Relaxed structures: Ga3PAs2

The P and As atoms of Ga3PAs2 were arranged in different patterns on the sites that they share. All patterns used one cell of 12 atoms with 6 of these sites, and the atoms and the lattice relaxed.

Ga3PAs2 (Cc), relaxed in PBEsol (VASP):
{"group": "Cc", "cell": {"a": 6.838, "b": 11.846, "c": 6.836, "beta": 109.43}, "sites": [["As", "4a", 0.2086, 0.2516, 0.3747], ["As", "4a", 0.2092, 0.084, 0.8746], ["Ga", "4a", 0.075, 0.0834, 0.4958], ["Ga", "4a", 0.0867, 0.2553, 0.9964], ["Ga", "4a", 0.0896, 0.4213, 0.5063], ["P", "4a", 0.2088, 0.4182, 0.8743]]}

Ga3PAs2 (Cm), relaxed in PBEsol (VASP):
{"group": "Cm", "cell": {"a": 6.838, "b": 11.846, "c": 6.839, "beta": 109.44}, "sites": [["As", "2a", 0.4582, 0, 0.3742], ["As", "2a", 0.4588, 0.5, 0.8752], ["As", "4b", 0.459, 0.332, 0.374], ["Ga", "2a", 0.3336, 0.5, 0.4982], ["Ga", "2a", 0.3399, 0, 0.9949], ["Ga", "4b", 0.3282, 0.3284, 0.9941], ["Ga", "4b", 0.3366, 0.1665, 0.5081], ["P", "4b", 0.459, 0.1662, 0.8746]]}
